Relaxed structures: Li2Si

One point defect at a time was put into Li2Si: Si-on-Li antisite (11-fold site); Li interstitial. The perfect cell has 24 atoms. Its lattice was held, and the atoms relaxed.

A neutral Si-on-Li antisite (11-fold site) in Li2Si (R-3m), 24-atom cell, relaxed in PBEsol (GPAW):
{"group": "R3m", "cell": {"a": 8.667, "c": 18.425}, "sites": [["Li", "3a", 0, 0, 0.1341], ["Li", "3a", 0, 0, 0.284], ["Li", "3a", 0, 0, 0.874], ["Li", "9b", 0.1673, 0.3346, 0.4797], ["Li", "9b", 0.1685, 0.337, 0.6266], ["Li", "9b", 0.1694, 0.3387, 0.1908], ["Li", "9b", 0.1707, 0.3414, 0.0379], ["Si", "3a", 0, 0, 0.444], ["Si", "3a", 0, 0, 0.5744], ["Si", "3a", 0, 0, 0.7146], ["Si", "9b", 0.0011, 0.5005, 0.5581], ["Si", "9b", 0.0148, 0.5074, 0.4319]]}

A neutral Li interstitial in Li2Si (R-3m), 24-atom cell, relaxed in PBEsol (GPAW):
{"group": "R-3m", "cell": {"a": 8.667, "c": 18.425}, "sites": [["Li", "3a", 0, 0, 0], ["Li", "6c", 0, 0, 0.1519], ["Li", "6c", 0, 0, 0.2944], ["Li", "18h", 0, 0.5, 0.1432], ["Li", "18h", 0.019, 0.5095, 0.2936], ["Si", "6c", 0, 0, 0.4381], ["Si", "18h", 0.0056, 0.5028, 0.5629]]}
